Relaxed structures: Ti8CN7

Biaxial strain was applied to Ti8CN7 in the (001) plane. Positive strain is tensile. The atoms and the rest of the lattice relaxed, so that the only stress is the imposed one.

Ti8CN7 (Cmmm), relaxed in PBE (VASP):
{"group": "Cmmm", "cell": {"a": 6.022, "b": 12.052, "c": 4.259}, "sites": [["C", "2d", 0, 0, 0.5], ["N", "2c", 0, 0.5, 0.5], ["N", "4j", 0, 0.2497, 0.5], ["N", "8p", 0.2487, 0.3744, 0], ["Ti", "2a", 0, 0, 0], ["Ti", "2b", 0, 0.5, 0], ["Ti", "4i", 0, 0.2495, 0], ["Ti", "8q", 0.2485, 0.1238, 0.5]]}

Ti8CN7 (Cmmm), +1% biaxial strain in the (001) plane, relaxed in r2SCAN (VASP):
{"group": "Cmmm", "cell": {"a": 6.07, "b": 12.147, "c": 4.232}, "sites": [["C", "2d", 0, 0, 0.5], ["N", "2c", 0, 0.5, 0.5], ["N", "4j", 0, 0.2498, 0.5], ["N", "8p", 0.2483, 0.3743, 0], ["Ti", "2a", 0, 0, 0], ["Ti", "2b", 0, 0.5, 0], ["Ti", "4i", 0, 0.2493, 0], ["Ti", "8q", 0.2478, 0.1235, 0.5]]}

Ti8CN7 (Cmmm), +1% biaxial strain in the (001) plane, relaxed in PBE (VASP):
{"group": "Cmmm", "cell": {"a": 6.082, "b": 12.173, "c": 4.242}, "sites": [["C", "2d", 0, 0, 0.5], ["N", "2c", 0, 0.5, 0.5], ["N", "4j", 0, 0.2497, 0.5], ["N", "8p", 0.2486, 0.3744, 0], ["Ti", "2a", 0, 0, 0], ["Ti", "2b", 0, 0.5, 0], ["Ti", "4i", 0, 0.2494, 0], ["Ti", "8q", 0.2481, 0.1236, 0.5]]}

Ti8CN7 (Cmmm), +2% biaxial strain in the (001) plane, relaxed in r2SCAN (VASP):
{"group": "Cmmm", "cell": {"a": 6.13, "b": 12.267, "c": 4.215}, "sites": [["C", "2d", 0, 0, 0.5], ["N", "2c", 0, 0.5, 0.5], ["N", "4j", 0, 0.2498, 0.5], ["N", "8p", 0.2481, 0.3742, 0], ["Ti", "2a", 0, 0, 0], ["Ti", "2b", 0, 0.5, 0], ["Ti", "4i", 0, 0.2491, 0], ["Ti", "8q", 0.2472, 0.1232, 0.5]]}

Ti8CN7 (Cmmm), +2% biaxial strain in the (001) plane, relaxed in PBE (VASP):
{"group": "Cmmm", "cell": {"a": 6.142, "b": 12.293, "c": 4.225}, "sites": [["C", "2d", 0, 0, 0.5], ["N", "2c", 0, 0.5, 0.5], ["N", "4j", 0, 0.2496, 0.5], ["N", "8p", 0.2483, 0.3743, 0], ["Ti", "2a", 0, 0, 0], ["Ti", "2b", 0, 0.5, 0], ["Ti", "4i", 0, 0.2492, 0], ["Ti", "8q", 0.2475, 0.1233, 0.5]]}

Ti8CN7 (Cmmm), +3% biaxial strain in the (001) plane, relaxed in r2SCAN (VASP):
{"group": "Cmmm", "cell": {"a": 6.19, "b": 12.388, "c": 4.197}, "sites": [["C", "2d", 0, 0, 0.5], ["N", "2c", 0, 0.5, 0.5], ["N", "4j", 0, 0.2497, 0.5], ["N", "8p", 0.2478, 0.3741, 0], ["Ti", "2a", 0, 0, 0], ["Ti", "2b", 0, 0.5, 0], ["Ti", "4i", 0, 0.2488, 0], ["Ti", "8q", 0.2465, 0.1229, 0.5]]}

Ti8CN7 (Cmmm), +3% biaxial strain in the (001) plane, relaxed in PBE (VASP):
{"group": "Cmmm", "cell": {"a": 6.203, "b": 12.414, "c": 4.207}, "sites": [["C", "2d", 0, 0, 0.5], ["N", "2c", 0, 0.5, 0.5], ["N", "4j", 0, 0.2496, 0.5], ["N", "8p", 0.248, 0.3743, 0], ["Ti", "2a", 0, 0, 0], ["Ti", "2b", 0, 0.5, 0], ["Ti", "4i", 0, 0.2489, 0], ["Ti", "8q", 0.2467, 0.123, 0.5]]}

Ti8CN7 (Cmmm), +3% biaxial strain in the (001) plane, other dimensions held, relaxed in r2SCAN (VASP):
{"group": "Cmmm", "cell": {"a": 6.19, "b": 12.388, "c": 4.25}, "sites": [["C", "2d", 0, 0, 0.5], ["N", "2c", 0, 0.5, 0.5], ["N", "4j", 0, 0.2496, 0.5], ["N", "8p", 0.248, 0.3742, 0], ["Ti", "2a", 0, 0, 0], ["Ti", "2b", 0, 0.5, 0], ["Ti", "4i", 0, 0.249, 0], ["Ti", "8q", 0.2468, 0.123, 0.5]]}

Ti8CN7 (Cmmm), +3% biaxial strain in the (001) plane, other dimensions held, relaxed in PBE (VASP):
{"group": "Cmmm", "cell": {"a": 6.203, "b": 12.414, "c": 4.259}, "sites": [["C", "2d", 0, 0, 0.5], ["N", "2c", 0, 0.5, 0.5], ["N", "4j", 0, 0.2495, 0.5], ["N", "8p", 0.2482, 0.3743, 0], ["Ti", "2a", 0, 0, 0], ["Ti", "2b", 0, 0.5, 0], ["Ti", "4i", 0, 0.2491, 0], ["Ti", "8q", 0.247, 0.1231, 0.5]]}
